Crystal record: Cs3RbPd2Bi2As2 (Amm2)

Cs3RbPd2Bi2As2 was derived from Cs2PdBiAs (Amm2; itself made from Cs2PdBi2 by substitution) by replacing 25% of the Cs by Rb in an ordered pattern.

How was it computed?
PBE: plane-wave DFT (VASP), gave the structure
HSE06@PBE: hybrid DFT (GPAW), at the PBE geometry

Computing times, on virtual CPUs of a shared server
Method | k-points | One run
PBE (VASP) | 4×4×4 | not given
HSE06@PBE (GPAW) | 2×2×2 | 1.8 min on 4 CPUs
One run is the wall time to compute the 10-atom cell from scratch, at fixed geometry with those k-points, plus any analysis of its bands, orbitals and charges, which differs between methods.

Spin-orbit coupling is left out of the properties listed below, though the crystal holds Bi. In PBE, the conduction edge lies off the points of symmetry and was only roughly located, which at times puts the electron mass 10% or more off.

Where are the atoms?
data_Cs3RbPd2Bi2As2
_symmetry_space_group_name_H-M 'Amm2'
_symmetry_Int_Tables_number 38
_cell_length_a 6.656
_cell_length_b 7.314
_cell_length_c 15.983
_cell_angle_alpha 90
_cell_angle_beta 90
_cell_angle_gamma 90
loop_
_atom_site_label
_atom_site_fract_x
_atom_site_fract_y
_atom_site_fract_z
As1 0 0.1651 0.0954
Pd1 0.2413 0 0.9995
Rb1 0 0 0.4331
Cs1 0.5 0 0.5987
Cs2 0 0 0.7906
Cs3 0.5 0 0.1928
Bi1 0.5 0.2952 0.3975

What does the calculation predict?
Band gap (eV): PBE gives 0.52, HSE06@PBE gives 1.07
Formation energy (eV/atom): PBE gives −0.448
Volume per atom (Å³): PBE gives 38.91
Harmonic-mean electron mass (m_e): PBE gives 0.249

In PBE the gap is indirect. Local-orbital LDA in the program SIESTA disagrees on the volume per atom, giving 33.82 Å³. The machine-learned potential SevenNet-l3i5 has no result, as it relaxes the crystal to another structure.